Crystal record: K2CaIBr3 (Cm)

This crystal was built from K2CaBr4 (C2/m) by replacing 25% of the Br by I in an ordered pattern.

r2SCAN: meta-GGA DFT (our DFT code), gave the structure
G0W0@r2SCAN: many-body GW (VASP), at the r2SCAN geometry
PBEsol: plane-wave DFT (our DFT code), relaxed for itself

Computing times, on virtual CPUs of a shared AMD EPYC server
Method | k-points | One run
r2SCAN (our DFT code) | 6×6×6 | 2 min on 1 CPU
PBEsol (our DFT code) | 6×6×6 | 61 s on 1 CPU
MN15-L (VASP) | 6×6×6 | not given
HSE06 (Quantum ESPRESSO) | 3×3×3 | not given
G0W0@r2SCAN (VASP) | 3×3×3 | not given
evGW@r2SCAN (VASP) | 2×2×2 | not given
One run is the wall time to compute the 7-atom cell from scratch, at fixed geometry with those k-points, plus any analysis of its bands, orbitals and charges, which differs between methods.

The G0W0@r2SCAN gap is rough, as its basis and k-mesh aren't fully converged. Spin-orbit coupling is left out of the properties listed below, though the crystal holds I. The formation energy's elemental references include the Br2 molecule and the I2 molecule.

Band gap (eV): r2SCAN gives 4.20, G0W0@r2SCAN gives 6.06, PBEsol gives 3.52
Formation energy (eV/atom): r2SCAN gives −2.147, PBEsol gives −1.927
Volume per atom (Å³): r2SCAN gives 35.16, PBEsol gives 33.96
Mean static permittivity: r2SCAN gives 7.0, PBEsol gives 7.7
Bulk modulus (GPa): PBEsol gives 16
Harmonic-mean electron mass (m_e): PBEsol gives 0.341

In r2SCAN the gap is nearly direct; the valence edge is mainly I p; the conduction edge is mainly Ca d. evGW@r2SCAN tends to overestimate gaps. The self-consistent evGW@r2SCAN in the program VASP gives a band gap of 6.66 eV.

At 0 K, r2SCAN finds no imaginary vibration at the zone centre.

The crystal is monoclinic (Cm). Its primitive cell in extended XYZ format, in Å:
7
Lattice="0 -4.3459 0 -6.9173 2.173 0.0927 -2.4914 2.173 -8.1539" pbc="T T T"
K -6.11 0 -5.429
K -3.524 0 -2.465
Ca -6.888 2.173 -0.025
I -3.08 -2.173 -5.224
Br -6.182 2.173 -2.79
Br -1.878 -2.173 -0.534
Br -7.481 2.173 -7.624